Orthorhombic CrPt from first principles

CrPt was built from VPt (Pmma) by replacing V by Cr.

How was it computed?
The geometry is from r2SCAN (VASP, 500 eV cutoff) under symmetry constraints. Single-point runs followed with the hybrid HSE06 (VASP) and RPA@r2SCAN (VASP). Values from PBEsol (VASP) follow a separate relaxation.

Computing times, on virtual CPUs of a shared Intel Xeon server
Method | k-points | One run
r2SCAN (VASP) | 9×14×8 | not given
r2SCAN (GPAW) | 9×14×8 | 2.4 min on 8 CPUs
PBEsol (VASP) | 9×14×8 | not given
r2SCAN (Quantum ESPRESSO) | 9×14×8 | not given
TM (VASP) | 9×14×8 | not given
HSE06 (VASP) | 8×12×6 | not given
RPA@r2SCAN (VASP) | n/a | not given
PBEsol+DMFT (w2dynamics) | 18×12×10 | not given
One run is the wall time to compute the 4-atom cell from scratch, at fixed geometry with those k-points, plus any analysis of its bands, orbitals and charges, which differs between methods. HSE06 (VASP) takes its exact exchange from every second k-point along each axis. The RPA's time for a cell covers about twenty starts of its program, on the primitive cell and several k-meshes, which count as one run. DMFT's k-points and times are for primitive cells, which can have fewer atoms, and one run covers its bands and all the iterations of its loop.

The properties listed below are for a state without spin. A further run found that under PBEsol a magnetic state lies lower, so the missing moment comes from the set-up and isn't that functional's prediction. Bulk CrPt was computed without spin, since parallel spins gain little or nothing in it. At its relaxed geometry under PBEsol, an antiparallel start keeps its moments and ends about 40 meV per magnetic atom lower, so the moment, gap and stability given are not the ground state's. The RPA's numerical error is about 5 meV per atom in a crystal with a clear gap and 15 in one without, or at times three times that, so it doesn't resolve smaller differences. Its formation energies count from magnetic elements whose own energies can be 0.1 to 0.2 eV per atom off. HSE06 tends to make a metal's bands too wide and its moments too large, so a GGA is often nearer to measurement. The density of states is a broadened average over interpolated bands, and can be 20% or more from the value at the Fermi level itself.

Where are the atoms?
The crystal is orthorhombic (Pmma). Its primitive cell in JSON:
{"lattice_angstrom": [[4.2418, 0.0, 0.0], [0.0, 2.6391, 0.0], [0.0, 0.0, 4.7317]], "species": ["Cr", "Cr", "Pt", "Pt"], "fractional": [[0.75, 0.0, 0.154], [0.25, 0.0, 0.846], [0.75, 0.5, 0.675], [0.25, 0.5, 0.325]]}

What does the calculation predict?
Property | r2SCAN | HSE06 | PBEsol | RPA@r2SCAN
Formation energy (eV/atom) | −0.046 | n/a | −0.207 | −0.277
Volume per atom (Å³) | 13.24 | n/a | 13.03 | n/a
Bulk modulus (GPa) | 289 | n/a | 296 | n/a
Density of states at E_F (states/eV per atom) | 0.74 | 0.39 | 0.92 | n/a
Shear modulus (GPa) | 141 | n/a | 152 | n/a
Debye temperature from elasticity (K) | 423 | n/a | 438 | n/a

It has no band gap in r2SCAN, and the states at the Fermi level are mainly Cr d and Pt d. It has none in HSE06 either. Dynamical mean-field theory (PBEsol+DMFT in w2dynamics; U = 4.5 eV and J = 0.7 eV on Cr d) describes the paramagnet at 600 K. Such results depend on U and J. The paramagnet is a Fermi liquid. It has a mass enhancement of 1.6 and no large unscreened d moment.

What is known of its stability?
At 0 K, PBEsol finds no imaginary vibration at the zone centre.